Relaxed structures: CsTbS2

Films of CsTbS2 with (11-20) faces were cut to different thicknesses. Each has the bulk's composition, and bare surfaces. The in-plane lattice was held at the bulk's, and all atoms relaxed.

CsTbS2 (R-3m), spin-polarized, relaxed in r2SCAN (VASP):
{"group": "R-3m", "cell": {"a": 4.109, "c": 24.179}, "sites": [["Cs", "3a", 0, 0, 0], ["S", "6c", 0, 0, 0.2272], ["Tb", "3b", 0, 0, 0.5]]}

The (11-20) surface of CsTbS2 (R-3m), 4.1 Å film, spin-polarized, relaxed in PBEsol (our DFT code):
8
Lattice="8.255 0 0 -1.9934 6.7374 0 0 0 15.0283" pbc="T T F"
Cs -0.997 3.369 6.137
S 2.074 1.389 6.452
S 4.188 5.348 6.452
Tb 4.128 0 7.297
Tb 3.131 3.369 7.731
S 5.184 1.979 8.576
S 1.077 4.758 8.576
Cs 0 0 8.891

The (11-20) surface of CsTbS2 (R-3m), 6.1 Å film, spin-polarized, relaxed in PBEsol (our DFT code):
12
Lattice="8.255 0 0 -1.9934 6.7374 0 0 0 17.0565" pbc="T T F"
Cs -0.997 3.369 6.121
S 2.201 1.706 6.518
S 4.061 5.031 6.518
Tb 4.128 0 6.787
Cs 0 0 8.528
S 5.299 1.632 8.528
Tb 3.131 3.369 8.528
S 0.963 5.105 8.528
Tb 4.128 0 10.269
S 2.201 1.706 10.538
S 4.061 5.031 10.538
Cs -0.997 3.369 10.936

The (11-20) surface of CsTbS2 (R-3m), 8.1 Å film, spin-polarized, relaxed in PBEsol (our DFT code):
16
Lattice="8.255 0 0 -1.9934 6.7374 0 0 0 19.0848" pbc="T T F"
Cs -0.997 3.369 6.133
S 2.189 1.679 6.465
S 4.073 5.058 6.465
Tb 4.128 0 6.928
Tb 3.131 3.369 8.311
Cs 0 0 8.392
S 5.235 1.612 8.603
S 1.026 5.125 8.603
S 2.023 1.757 10.481
S 4.239 4.981 10.481
Cs -0.997 3.369 10.693
Tb 4.128 0 10.774
Tb 3.131 3.369 12.157
S 5.069 1.69 12.619
S 1.192 5.048 12.619
Cs 0 0 12.952
